Relaxed structures: AuCuSn8

Films of AuCuSn8 with (010) faces were cut to different thicknesses. Each has the bulk's composition, and bare surfaces. Indices refer to the conventional cell of the ordered crystal (C222). The in-plane lattice was held at the bulk's, and all atoms relaxed.

The (010) surface of AuCuSn8 (C222), 5.9 Å film, relaxed in PBE (VASP):
10
Lattice="6.585 0 0 0 6.5494 0 0 0 16.035" pbc="T T F"
Sn 1.01 1.123 6.635
Sn 4.427 2.278 6.633
Sn 2.158 4.272 6.633
Sn 5.575 5.426 6.635
Au 3.293 0 8.017
Cu 0 3.275 8.017
Sn 5.575 1.123 9.4
Sn 2.158 2.278 9.402
Sn 4.427 4.272 9.402
Sn 1.01 5.426 9.4

The (010) surface of AuCuSn8 (C222), 11.8 Å film, relaxed in PBE (VASP):
20
Lattice="6.585 0 0 0 6.5494 0 0 0 21.9495" pbc="T T F"
Sn 1.017 1.175 6.629
Sn 4.475 2.263 6.614
Sn 2.11 4.287 6.614
Sn 5.568 5.374 6.629
Au 3.293 0 8.065
Cu 0 3.275 8.204
Sn 5.535 1.101 9.488
Sn 2.163 2.251 9.523
Sn 4.422 4.298 9.523
Sn 1.05 5.449 9.488
Sn 2.163 1.024 12.427
Sn 4.422 5.526 12.427
Sn 5.535 2.174 12.462
Sn 1.05 4.376 12.462
Cu 0 0 13.745
Au 3.293 3.275 13.885
Sn 4.475 1.012 15.335
Sn 1.017 2.099 15.321
Sn 5.568 4.45 15.321
Sn 2.11 5.538 15.335

The (010) surface of AuCuSn8 (C222), 17.7 Å film, relaxed in PBE (VASP):
30
Lattice="6.585 0 0 0 6.5494 0 0 0 27.8639" pbc="T T F"
Sn 1.014 1.174 6.647
Sn 4.469 2.267 6.639
Sn 2.116 4.282 6.639
Sn 5.571 5.375 6.647
Au 3.293 0 8.083
Cu 0 3.275 8.216
Sn 5.537 1.094 9.512
Sn 2.164 2.261 9.534
Sn 4.421 4.289 9.534
Sn 1.048 5.456 9.512
Sn 2.134 1.035 12.428
Sn 4.451 5.514 12.428
Sn 5.53 2.14 12.48
Sn 1.055 4.41 12.48
Cu 0 0 13.932
Au 3.293 3.275 13.932
Sn 4.451 1.035 15.435
Sn 1.055 2.14 15.384
Sn 5.53 4.41 15.384
Sn 2.134 5.514 15.435
Sn 4.421 2.261 18.33
Sn 2.164 4.289 18.33
Sn 1.048 1.094 18.352
Sn 5.537 5.456 18.352
Cu 0 3.275 19.648
Au 3.293 0 19.781
Sn 5.571 1.174 21.217
Sn 2.116 2.267 21.225
Sn 4.469 4.282 21.225
Sn 1.014 5.375 21.217
